Relaxed structures: Ti2TaNbC4

One point defect at a time was put into Ti2TaNbC4: C vacancy (next to 1 Nb, 1 Ta and 4 Ti); Ti vacancy. The perfect cell has 32 atoms. Its lattice was held, and the atoms relaxed.

Ti2TaNbC4 (I4/mmm), relaxed in r2SCAN+SOC:
{"group": "I4/mmm", "cell": {"a": 4.408, "c": 8.799}, "sites": [["C", "4c", 0, 0.5, 0], ["C", "4e", 0, 0, 0.2485], ["Nb", "2b", 0, 0, 0.5], ["Ta", "2a", 0, 0, 0], ["Ti", "4d", 0, 0.5, 0.25]]}

A neutral C vacancy (next to 1 Nb, 1 Ta and 4 Ti) in Ti2TaNbC4 (I4/mmm), 32-atom cell, relaxed in r2SCAN:
{"group": "I4mm", "cell": {"a": 6.235, "c": 17.603}, "sites": [["C", "2a", 0, 0, 0.1243], ["C", "2a", 0, 0, 0.3767], ["C", "2a", 0, 0, 0.8747], ["C", "4b", 0, 0.5, 0.1256], ["C", "4b", 0, 0.5, 0.3743], ["C", "8c", 0.2485, 0.2485, 0.7493], ["C", "8c", 0.2486, 0.2486, 0.5006], ["Nb", "2a", 0, 0, 0.2528], ["Nb", "2a", 0, 0, 0.7569], ["Nb", "4b", 0, 0.5, 0.0019], ["Ta", "2a", 0, 0, 0.4935], ["Ta", "2a", 0, 0, 0.9972], ["Ta", "4b", 0, 0.5, 0.2483], ["Ti", "8c", 0.2387, 0.2387, 0.1249], ["Ti", "8c", 0.2499, 0.2499, 0.375]]}

A neutral C vacancy (next to 1 Nb, 1 Ta and 4 Ti) in Ti2TaNbC4 (I4/mmm), 32-atom cell, relaxed in PBEsol:
{"group": "I4mm", "cell": {"a": 6.193, "c": 17.485}, "sites": [["C", "2a", 0, 0, 0.1244], ["C", "2a", 0, 0, 0.3765], ["C", "2a", 0, 0, 0.8746], ["C", "4b", 0, 0.5, 0.1255], ["C", "4b", 0, 0.5, 0.3745], ["C", "8c", 0.2486, 0.2486, 0.7493], ["C", "8c", 0.2486, 0.2486, 0.5006], ["Nb", "2a", 0, 0, 0.2524], ["Nb", "2a", 0, 0, 0.7565], ["Nb", "4b", 0, 0.5, 0.0017], ["Ta", "2a", 0, 0, 0.4939], ["Ta", "2a", 0, 0, 0.9975], ["Ta", "4b", 0, 0.5, 0.2485], ["Ti", "8c", 0.239, 0.239, 0.1249], ["Ti", "8c", 0.2499, 0.2499, 0.375]]}

A neutral C vacancy (next to 1 Nb, 1 Ta and 4 Ti) in Ti2TaNbC4 (I4/mmm), 32-atom cell, relaxed in r2SCAN+SOC:
{"group": "I4mm", "cell": {"a": 6.234, "c": 17.598}, "sites": [["C", "2a", 0, 0, 0.1242], ["C", "2a", 0, 0, 0.3767], ["C", "2a", 0, 0, 0.8748], ["C", "4b", 0, 0.5, 0.1257], ["C", "4b", 0, 0.5, 0.3742], ["C", "8c", 0.2485, 0.2485, 0.7493], ["C", "8c", 0.2486, 0.2486, 0.5006], ["Nb", "2a", 0, 0, 0.2528], ["Nb", "2a", 0, 0, 0.7569], ["Nb", "4b", 0, 0.5, 0.0019], ["Ta", "2a", 0, 0, 0.4935], ["Ta", "2a", 0, 0, 0.9972], ["Ta", "4b", 0, 0.5, 0.2483], ["Ti", "8c", 0.2387, 0.2387, 0.1249], ["Ti", "8c", 0.2499, 0.2499, 0.375]]}

A neutral Ti vacancy in Ti2TaNbC4 (I4/mmm), 32-atom cell, relaxed in r2SCAN:
{"group": "I-42m", "cell": {"a": 6.235, "c": 17.603}, "sites": [["C", "4e", 0, 0, 0.1248], ["C", "4e", 0, 0, 0.3709], ["C", "8h", 0, 0.5, 0.124], ["C", "8i", 0.2427, 0.2427, 0.0003], ["C", "8i", 0.25, 0.25, 0.2493], ["Nb", "8i", 0.2465, 0.2465, 0.3784], ["Ta", "8i", 0.2467, 0.2467, 0.6221], ["Ti", "2a", 0, 0, 0], ["Ti", "4c", 0, 0.5, 0], ["Ti", "4d", 0, 0.5, 0.25], ["Ti", "4e", 0, 0, 0.2471]]}

A neutral Ti vacancy in Ti2TaNbC4 (I4/mmm), 32-atom cell, relaxed in PBEsol:
{"group": "I-42m", "cell": {"a": 6.193, "c": 17.485}, "sites": [["C", "4e", 0, 0, 0.1247], ["C", "4e", 0, 0, 0.3714], ["C", "8h", 0, 0.5, 0.1243], ["C", "8i", 0.2437, 0.2437, 0.0002], ["C", "8i", 0.25, 0.25, 0.7495], ["Nb", "8i", 0.247, 0.247, 0.3777], ["Ta", "8i", 0.2471, 0.2471, 0.6225], ["Ti", "2a", 0, 0, 0], ["Ti", "4c", 0, 0.5, 0], ["Ti", "4d", 0, 0.5, 0.25], ["Ti", "4e", 0, 0, 0.2471]]}

A neutral Ti vacancy in Ti2TaNbC4 (I4/mmm), 32-atom cell, relaxed in r2SCAN+SOC:
{"group": "I-42m", "cell": {"a": 6.234, "c": 17.598}, "sites": [["C", "4e", 0, 0, 0.1248], ["C", "4e", 0, 0, 0.3709], ["C", "8h", 0, 0.5, 0.124], ["C", "8i", 0.2428, 0.2428, 0.0003], ["C", "8i", 0.25, 0.25, 0.2492], ["Nb", "8i", 0.2465, 0.2465, 0.3784], ["Ta", "8i", 0.2467, 0.2467, 0.6221], ["Ti", "2a", 0, 0, 0], ["Ti", "4c", 0, 0.5, 0], ["Ti", "4d", 0, 0.5, 0.25], ["Ti", "4e", 0, 0, 0.2472]]}
